Orthorhombic Al3VO4Cl4 from first principles

Al3VO4Cl4 was derived from ScOCl (Pmmn) by replacing 25% of the Sc by V in an ordered pattern, then replacing Sc by Al.

The geometry is from r2SCAN+D3(BJ) (our DFT code, 500 eV cutoff) under symmetry constraints. Values from the hybrid HSE06+D3(BJ) (our DFT code) and rVV10 (our DFT code) follow a separate relaxation.

Computing times, on virtual CPUs of a shared AMD EPYC server
Method | k-points | One run
r2SCAN+D3(BJ) (our DFT code) | 5×5×5 | 2 min on 1 CPU
rVV10 (our DFT code) | 5×5×5 | 77 s on 1 CPU
r2SCAN+D3(BJ)-ATM (our DFT code) | 5×5×5 | 83 s on 1 CPU
r2SCAN+SOC (VASP) | 5×5×5 | not given
r2SCAN0 (our DFT code) | 3×3×3 | 1.9 min on 2 CPUs
HSE06+D3(BJ) (our DFT code) | 3×3×3 | 1.9 min on 1 CPU
One run is the wall time to compute the 12-atom cell from scratch, at fixed geometry with those k-points, plus any analysis of its bands, orbitals and charges, which differs between methods. Semilocal runs correct the energies, forces and stresses of HSE06+D3(BJ) (our DFT code) for a coarse k-mesh, and a single run's time leaves them out.

HSE06+D3(BJ) (our DFT code): In tests on layered crystals, this functional made a layer's own lattice about 1% too small, and put the layers about 3% too close. The HSE06+D3(BJ) k-mesh is coarse, which can put its gap about 0.05 eV off. Bulk Al3VO4Cl4 was computed with parallel spins. At its relaxed geometry under rVV10, the lower of two antiparallel starts ends within 15 meV per magnetic atom, so the true order is left open.

data_Al3VO4Cl4
_symmetry_space_group_name_H-M 'Fmm2'
_symmetry_Int_Tables_number 42
_cell_length_a 6.368
_cell_length_b 7.293
_cell_length_c 15.647
_cell_angle_alpha 90
_cell_angle_beta 90
_cell_angle_gamma 90
loop_
_atom_site_label
_atom_site_fract_x
_atom_site_fract_y
_atom_site_fract_z
O1 0 0.2476 0.4781
O2 0.2579 0 0.026
Cl1 0 0.2468 0.1598
Cl2 0.2388 0 0.3374
V1 0 0 0.9392
Al1 0 0 0.4517
Al2 0.25 0.25 0.0533

Property | r2SCAN+D3(BJ) | HSE06+D3(BJ) | rVV10
Band gap (eV) | 1.20 | 3.31 | 0.59
Formation energy (eV/atom) | −2.556 | −2.494 | −2.405
Spin moment per atom (μB) | 0.17 | 0.17 | 0.17
Volume per atom (Å³) | 15.14 | 14.83 | 15.49

In r2SCAN+D3(BJ) the valence edge is mainly V d; the conduction edge is mainly V d. r2SCAN0 typically makes a semiconductor's gap 0.7 eV too wide. The hybrid r2SCAN0 in our DFT code disagrees on the band gap, giving 4.64 eV. PBEsol+DMFT in the program w2dynamics has no result, as its Monte Carlo chains stayed in different states.

At 0 K, r2SCAN+D3(BJ) finds no imaginary vibration at the zone centre.